Relaxed structures: Ba2GdSbO6

The Sb and Gd atoms of Ba2GdSbO6 were arranged in different patterns on the sites that they share. All patterns used one cell of 20 atoms with 4 of these sites, and the atoms and the lattice relaxed.

Ba2GdSbO6 (P4/mmm), P4/mmm order with 67% unlike pairs, spin-polarized, relaxed in PBEsol (VASP):
{"group": "P4/mmm", "cell": {"a": 5.968, "c": 4.291}, "sites": [["Ba", "2e", 0, 0.5, 0.5], ["Gd", "1a", 0, 0, 0], ["O", "1b", 0, 0, 0.5], ["O", "1d", 0.5, 0.5, 0.5], ["O", "4j", 0.2676, 0.2676, 0], ["Sb", "1c", 0.5, 0.5, 0]]}
